In8Al4P10SbAs (Cm)

In8Al4P10SbAs was modelled from In4Al2P5As (Pm; itself made from InP by substitution) by replacing 50% of the As by Sb in an ordered pattern.

Method
The geometry is from PBEsol (VASP, 450 eV cutoff) under symmetry constraints. Single-point runs followed with the hybrid HSE06@PBE (GPAW).

Computing times, on virtual CPUs of a shared server
Method | k-points | One run
PBEsol (VASP) | 3×3×3 | not given
SCAN (VASP) | 3×3×3 | not given
HSE06@PBE (GPAW) | 2×2×2 | 9.2 min on 6 CPUs
One run is the wall time to compute the 24-atom cell from scratch, at fixed geometry with those k-points, plus any analysis of its bands, orbitals and charges, which differs between methods.

The formation energy's elemental references include orthorhombic P.

Structure
The crystal is monoclinic (Cm). Its primitive cell in extended XYZ format, in Å:
24
Lattice="0 -8.2038 0 7.1267 -4.1019 0.0042 0.0059 4.1019 10.0415" pbc="T T T"
Al 0.029 -4.102 9.994
Al 0.022 0 10.02
Al 2.206 0 3.304
Al 2.312 -4.102 3.316
P 0.029 0 7.631
P 0.07 -4.102 7.632
P 2.21 -8.204 0.94
P 2.235 -4.102 0.936
P 3.544 -6.132 7.63
P 3.544 -2.072 7.63
P 1.294 -6.147 4.122
P 1.294 -2.057 4.122
P 6.05 -6.141 0.655
P 6.05 -10.266 0.655
Sb 4.663 -8.204 4.156
As 4.656 -4.102 4.113
In 4.78 0 6.908
In 4.772 -4.102 6.749
In 3.521 -6.166 0.116
In 3.521 -2.038 0.116
In 1.2 2.039 6.681
In 1.2 -2.039 6.681
In 6.064 -6.086 3.195
In 6.064 -10.322 3.195

Properties
Method | Band gap (eV) | Formation energy (eV/atom) | Volume per atom (Å³)
PBEsol | 0.66 | −0.275 | 24.46
HSE06@PBE | 1.42 | n/a | n/a

In PBEsol the gap is direct in this ordered cell; the valence edge is mainly Sb p, As p and P p; the conduction edge is mainly P s and In s. The tight-binding model GFN1-xTB has no result, as it failed a test of convergence.

Stability
At 0 K, the machine-learned potential PET-OMat-S+D3(BJ) finds no imaginary vibration at the zone centre.